Na2LiNiH6 (Fm-3m)

This crystal was modelled from Na2LiCoH6 (Fm-3m) by replacing Co by Ni.

Method
Structure relaxed by PBEsol in the program VASP. Relaxed separately: the machine-learned potential PET-OMat-S and LDA (GPAW).

Computing times, on virtual CPUs of a shared AMD EPYC server
Method | k-points | One run
PBEsol (VASP) | 7×7×7 | not given
LDA (GPAW) | 7×7×7 | 85 s on 2 CPUs
r2SCAN (GPAW) | 7×7×7 | 12 min on 2 CPUs
r2SCAN+SOC (VASP) | 7×7×7 | not given
v2-sregTM (VASP) | 7×7×7 | not given
RPA@PBEsol (VASP) | n/a | not given
PET-OMat-S | n/a | under 1 s on 1 CPU
PBEsol+DMFT (w2dynamics) | 14×14×14 | not given
One run is the wall time to compute the 10-atom cell from scratch, at fixed geometry with those k-points, plus any analysis of its bands, orbitals and charges, which differs between methods. The RPA's time for a cell covers about twenty starts of its program, on the primitive cell and several k-meshes, which count as one run. DMFT's k-points and times are for primitive cells, which can have fewer atoms, and one run covers its bands and all the iterations of its loop.

The properties listed below are for a state with no moment on Ni. The density of states is a broadened average over interpolated bands, and can be 20% or more from the value at the Fermi level itself.

Structure
The crystal is cubic (Fm-3m). Its primitive cell in extended XYZ format, in Å:
10
Lattice="0 3.523 3.523 3.523 0 3.523 3.523 3.523 0" pbc="T T T"
H 1.953 3.523 3.523
H 5.093 3.523 3.523
H 3.523 1.953 3.523
H 3.523 5.093 3.523
H 3.523 3.523 1.953
H 3.523 3.523 5.093
Li 0 0 0
Na 1.762 1.762 1.762
Na 5.285 5.285 5.285
Ni 3.523 3.523 3.523

Properties
Property | PBEsol | PET-OMat-S | LDA
Formation energy (eV/atom) | −0.226 | −0.215 | n/a
Volume per atom (Å³) | 8.75 | 8.92 | 8.38
Bulk modulus (GPa) | 40 | 41 | 45
Density of states at E_F (states/eV per atom) | 0.25 | n/a | 0.25
Shear modulus (GPa) | 31 | 31 | 33
Debye temperature from elasticity (K) | 591 | 599 | 609
Highest phonon at Γ (cm⁻¹) | n/a | 1662 | n/a

It has no band gap in PBEsol, and the states at the Fermi level are mainly Ni d. The hybrid HSE06 in the program VASP has no result, as it failed a test of convergence. Dynamical mean-field theory (PBEsol+DMFT in w2dynamics; U = 8.5 eV and J = 0.93 eV on Ni d) describes the paramagnet at 600 K. Such results depend on U and J. The paramagnet is a Fermi liquid. It has a mass enhancement of 1.2 and no large unscreened d moment.

Stability
At 0 K, PBEsol in the program GPAW finds no imaginary vibration at the zone centre. The RPA's numerical error is about 5 meV per atom in a crystal with a clear gap and 15 in one without (40 in a magnetic metal), or at times three times that, so it doesn't resolve smaller differences. Its formation energies count from magnetic elements whose own energies can be 0.1 to 0.2 eV per atom off. In RPA@PBEsol (VASP), at the PBEsol geometry and so with some strain energy, this crystal's formation energy from the elements is −0.147 eV/atom.